Relaxed structures: TiMoN2

Biaxial strain was applied to TiMoN2 in the (0001) plane. Positive strain is tensile. The atoms and the rest of the lattice relaxed, so that the only stress is the imposed one.

TiMoN2 (P-6m2), unstable to distortion according to a learned potential, relaxed in r2SCAN (VASP):
{"group": "P-6m2", "cell": {"a": 2.969, "c": 10.353}, "sites": [["Mo", "2h", "1/3", "2/3", 0.3674], ["N", "1b", 0, 0, 0.5], ["N", "1c", "1/3", "2/3", 0], ["N", "2i", "2/3", "1/3", 0.2393], ["Ti", "2g", 0, 0, 0.1253]]}

TiMoN2 (P-6m2), unstable to distortion according to a learned potential, relaxed in PBEsol (VASP):
{"group": "P-6m2", "cell": {"a": 2.943, "c": 10.295}, "sites": [["Mo", "2h", "1/3", "2/3", 0.3663], ["N", "1b", 0, 0, 0.5], ["N", "1c", "1/3", "2/3", 0], ["N", "2i", "2/3", "1/3", 0.2404], ["Ti", "2g", 0, 0, 0.1259]]}

TiMoN2 (P-6m2), -0.5% biaxial strain in the (0001) plane, relaxed in r2SCAN (VASP):
{"group": "P-6m2", "cell": {"a": 2.955, "c": 10.401}, "sites": [["Mo", "2h", "1/3", "2/3", 0.3674], ["N", "1b", 0, 0, 0.5], ["N", "1c", "1/3", "2/3", 0], ["N", "2i", "2/3", "1/3", 0.2391], ["Ti", "2g", 0, 0, 0.1246]]}

TiMoN2 (P-6m2), -0.5% biaxial strain in the (0001) plane, relaxed in PBEsol (VASP):
{"group": "P-6m2", "cell": {"a": 2.929, "c": 10.346}, "sites": [["Mo", "2h", "1/3", "2/3", 0.3664], ["N", "1b", 0, 0, 0.5], ["N", "1c", "1/3", "2/3", 0], ["N", "2i", "2/3", "1/3", 0.2403], ["Ti", "2g", 0, 0, 0.1253]]}

TiMoN2 (P-6m2), -1% biaxial strain in the (0001) plane, relaxed in r2SCAN (VASP):
{"group": "P-6m2", "cell": {"a": 2.94, "c": 10.455}, "sites": [["Mo", "2h", "1/3", "2/3", 0.3674], ["N", "1b", 0, 0, 0.5], ["N", "1c", "1/3", "2/3", 0], ["N", "2i", "2/3", "1/3", 0.2389], ["Ti", "2g", 0, 0, 0.1239]]}

TiMoN2 (P-6m2), -1% biaxial strain in the (0001) plane, relaxed in PBEsol (VASP):
{"group": "P-6m2", "cell": {"a": 2.914, "c": 10.401}, "sites": [["Mo", "2h", "1/3", "2/3", 0.3665], ["N", "1b", 0, 0, 0.5], ["N", "1c", "1/3", "2/3", 0], ["N", "2i", "2/3", "1/3", 0.2402], ["Ti", "2g", 0, 0, 0.1247]]}

TiMoN2 (P-6m2), -1.5% biaxial strain in the (0001) plane, relaxed in r2SCAN (VASP):
{"group": "P-6m2", "cell": {"a": 2.925, "c": 10.508}, "sites": [["Mo", "2h", "1/3", "2/3", 0.3674], ["N", "1b", 0, 0, 0.5], ["N", "1c", "1/3", "2/3", 0], ["N", "2i", "2/3", "1/3", 0.2386], ["Ti", "2g", 0, 0, 0.1234]]}

TiMoN2 (P-6m2), -1.5% biaxial strain in the (0001) plane, relaxed in PBEsol (VASP):
{"group": "P-6m2", "cell": {"a": 2.9, "c": 10.456}, "sites": [["Mo", "2h", "1/3", "2/3", 0.3667], ["N", "1b", 0, 0, 0.5], ["N", "1c", "1/3", "2/3", 0], ["N", "2i", "2/3", "1/3", 0.2401], ["Ti", "2g", 0, 0, 0.1241]]}

TiMoN2 (P-6m2), -1.5% biaxial strain in the (0001) plane, other dimensions held, relaxed in r2SCAN (VASP):
{"group": "P-6m2", "cell": {"a": 2.925, "c": 10.348}, "sites": [["Mo", "2h", "1/3", "2/3", 0.3671], ["N", "1b", 0, 0, 0.5], ["N", "1c", "1/3", "2/3", 0], ["N", "2i", "2/3", "1/3", 0.2387], ["Ti", "2g", 0, 0, 0.1242]]}

TiMoN2 (P-6m2), -1.5% biaxial strain in the (0001) plane, other dimensions held, relaxed in PBEsol (VASP):
{"group": "P-6m2", "cell": {"a": 2.9, "c": 10.293}, "sites": [["Mo", "2h", "1/3", "2/3", 0.3662], ["N", "1b", 0, 0, 0.5], ["N", "1c", "1/3", "2/3", 0], ["N", "2i", "2/3", "1/3", 0.2399], ["Ti", "2g", 0, 0, 0.1249]]}
